Relaxed structures: Co3Pd2CuSe8

In Co3Pd2CuSe8, one Pd atom in 4 (4-fold site) was replaced by Pt or Bi. All runs used one cell of 28 atoms, in which the atoms and the lattice relaxed.

Co3Pd2CuSe8 (R3m), relaxed in r2SCAN:
{"group": "R3m", "cell": {"a": 7.08, "c": 17.966}, "sites": [["Co", "9b", 0.0006, 0.5003, 0.8719], ["Cu", "3a", 0, 0, 0.9998], ["Pd", "3a", 0, 0, 0.3718], ["Pd", "3a", 0, 0, 0.7439], ["Se", "3a", 0, 0, 0.134], ["Se", "3a", 0, 0, 0.6072], ["Se", "9b", 0.0301, 0.515, 0.1316], ["Se", "9b", 0.1788, 0.3575, 0.9463]]}

Pt substituting for Pd (4-fold site) in Co3Pd2CuSe8 (R3m), 1 in 4, relaxed in r2SCAN:
28
Lattice="-7.0827 0 0 3.5414 6.1338 0 0 -4.0892 -11.9506" pbc="T T T"
Cu -3.541 2.045 -11.943
Se -5.187 -2.994 -10.989
Se -1.896 -2.994 -10.989
Se -3.541 -0.145 -10.989
Se 0 0 -10.91
Co -5.308 -1.025 -9.666
Co -1.775 -1.025 -9.666
Co 0 2.049 -9.666
Se -3.541 -2.045 -8.383
Se 0 -1.859 -8.338
Se -1.61 0.929 -8.338
Se 1.61 0.929 -8.338
Pd -3.541 2.045 -7.362
Pd 0 0 -6.666
Cu 0 4.089 -5.971
Se -5.441 -0.948 -5.012
Se -1.641 -0.948 -5.012
Se 0 1.895 -5.012
Se -3.541 2.045 -4.899
Co -5.323 1.016 -3.672
Co -1.759 1.016 -3.672
Co -3.541 4.102 -3.672
Se 0 0 -2.401
Se -3.541 0.175 -2.349
Se -1.922 2.98 -2.349
Se 1.922 2.98 -2.349
Pt 0 4.089 -1.39
Pd -3.541 2.045 -0.68

Pt substituting for Pd (4-fold site) in Co3Pd2CuSe8 (R3m), 1 in 4, relaxed in PBEsol:
28
Lattice="-7.0101 0 0 3.505 6.0709 0 0 -4.0473 -11.8405" pbc="T T T"
Cu 3.505 2.024 -11.838
Se -5.132 -2.963 -10.877
Se -1.878 -2.963 -10.877
Se -3.505 -0.145 -10.877
Se 0 0 -10.796
Co -5.254 -1.014 -9.576
Co -1.756 -1.014 -9.576
Co 0 2.028 -9.576
Se -3.505 -2.024 -8.315
Se 0 -1.839 -8.269
Se -1.592 0.919 -8.269
Se 1.592 0.919 -8.269
Pd -3.505 2.024 -7.286
Pd 0 0 -6.604
Cu -3.505 -2.024 -5.922
Se -5.387 -0.937 -4.957
Se -1.624 -0.937 -4.957
Se 0 1.875 -4.957
Se -3.505 2.024 -4.85
Co -5.268 1.006 -3.64
Co -1.742 1.006 -3.64
Co -3.505 4.059 -3.64
Se 0 0 -2.387
Se -3.505 0.18 -2.34
Se -1.908 2.945 -2.34
Se 1.908 2.945 -2.34
Pt 0 4.047 -1.37
Pd -3.505 2.024 -0.674

Bi substituting for Pd (4-fold site) in Co3Pd2CuSe8 (R3m), 1 in 4, relaxed in r2SCAN:
28
Lattice="-7.2018 0 0 3.6009 6.2369 0 0 -4.1579 -12.2031" pbc="T T T"
Cu -3.601 2.079 -12.177
Se -5.253 -3.033 -11.182
Se -1.949 -3.033 -11.182
Se -3.601 -0.171 -11.182
Se 0 0 -10.787
Co -5.383 -1.05 -9.767
Co -1.818 -1.05 -9.767
Co 0 2.1 -9.767
Se -3.601 -2.079 -8.516
Se 0 -1.899 -8.461
Se -1.644 0.949 -8.461
Se 1.644 0.949 -8.461
Pd -3.601 2.079 -7.539
Pd 0 0 -6.826
Cu 0 4.158 -6.083
Se -5.543 -0.958 -5.171
Se -1.658 -0.958 -5.171
Se 0 1.915 -5.171
Se -3.601 2.079 -5.088
Co -5.423 1.027 -3.857
Co -1.779 1.027 -3.857
Co -3.601 4.183 -3.857
Se 0 0 -2.529
Se -3.601 0.331 -2.541
Se -2.087 2.953 -2.541
Se 2.087 2.953 -2.541
Bi 0 4.158 -1.367
Pd -3.601 2.079 -0.651

Bi substituting for Pd (4-fold site) in Co3Pd2CuSe8 (R3m), 1 in 4, relaxed in PBEsol:
28
Lattice="-7.1212 0 0 3.5606 6.1671 0 0 -4.1114 -12.0989" pbc="T T T"
Cu -3.561 2.056 -12.071
Se -5.186 -2.994 -11.072
Se -1.935 -2.994 -11.072
Se -3.561 -0.179 -11.072
Se 0 0 -10.666
Co -5.319 -1.041 -9.676
Co -1.802 -1.041 -9.676
Co 0 2.081 -9.676
Se -3.561 -2.056 -8.444
Se 0 -1.88 -8.399
Se -1.628 0.94 -8.399
Se 1.628 0.94 -8.399
Pd -3.561 2.056 -7.464
Pd 0 0 -6.769
Cu 0 4.111 -6.03
Se -5.482 -0.946 -5.123
Se -1.639 -0.946 -5.123
Se 0 1.893 -5.123
Se -3.561 2.056 -5.041
Co -5.362 1.016 -3.832
Co -1.759 1.016 -3.832
Co -3.561 4.136 -3.832
Se 0 0 -2.525
Se -3.561 0.338 -2.539
Se -2.073 2.915 -2.539
Se 2.073 2.915 -2.539
Bi 0 4.111 -1.329
Pd -3.561 2.056 -0.658
